Tetragonal YScZn2 from first principles

This crystal was derived from YScCu2 (P4/mmm) by replacing Cu by Zn.

Method
r2SCAN: meta-GGA DFT (our DFT code), gave the structure
HSE06: hybrid DFT (our DFT code), relaxed for itself

Computing times, on virtual CPUs of a shared AMD EPYC server
Method | k-points | One run
r2SCAN (our DFT code) | 10×10×5 | 28 s on 1 CPU
r2SCAN+D3(BJ) (our DFT code) | 10×10×5 | 16 s on 1 CPU
HSEsol (our DFT code) | 8×8×4 | 42 s on 2 CPUs
HSE06 (our DFT code) | 8×8×4 | 35 s on 2 CPUs
One run is the wall time to compute the 4-atom cell from scratch, at fixed geometry with those k-points, plus any analysis of its bands, orbitals and charges, which differs between methods.

The plasma energy is the unscreened one, from the bands' slopes on the Fermi surface, which was sampled on a fine grid of its own, and not on the k-mesh. It is not the plasmon's energy, which is shifted by transitions between bands. Among metals that have been measured, Drude fits to optical data mostly come within 10% of such values for simple and noble metals. They are up to about 40% lower for transition metals and their compounds, and lower still for strongly correlated ones. The mean over directions is a root mean square, and can be far from the value in any one direction: here the values in the basal plane and along c differ by a factor of up to 1.6. The resistivity is only the part that phonons cause in a perfect, ordered crystal, by the Boltzmann equation with harmonic phonons and no thermal expansion. In tests, half of 74 compounds measured 1.1 to 2 times r2SCAN's value, or 1.2 to 2.1 times PBEsol's, in part from their defects. A quarter measured more, carbides often several times as much, and a few about a third less than was computed. With a mean free path under about 3 nm a real metal's resistivity begins to saturate. That is left out, and may be why PBEsol puts titanium's and vanadium's about 25% high. Vanadium's is 60% high in r2SCAN, which makes its coupling too strong. The mean over directions is the inverse of the mean conductivity, and is near a polycrystal's value. HSE06 tends to make a metal's bands too wide and its moments too large, so a GGA is often nearer to measurement.

Properties
Formation energy (eV/atom): r2SCAN gives −0.407, HSE06 gives −0.394
Volume per atom (Å³): r2SCAN gives 20.48, HSE06 gives 20.91
Resistivity from phonons at 300 K (mean over directions), in μΩ cm: r2SCAN gives 36.8
Drude plasma energy (mean over directions), in eV: r2SCAN gives 3.86

It has no band gap in r2SCAN, and the states at the Fermi level are mainly Y d and Sc d. It has none in HSEsol or HSE06 either. PBEsol in our DFT code disagrees on the resistivity from phonons at 300 K (mean over directions), giving 52.3 μΩ cm. MS1 in the program VASP has no result, as its relaxation didn't settle in 14 steps.

Stability
At 0 K, r2SCAN finds no imaginary vibration in a supercell of 128 atoms.

Structure
Tetragonal, P4/mmm (No. 123), with a = 3.449 Å, c = 6.890 Å
Sc 1b (0, 0, 1/2)
Zn 2h (1/2, 1/2, 0.280)
Y 1a (0, 0, 0)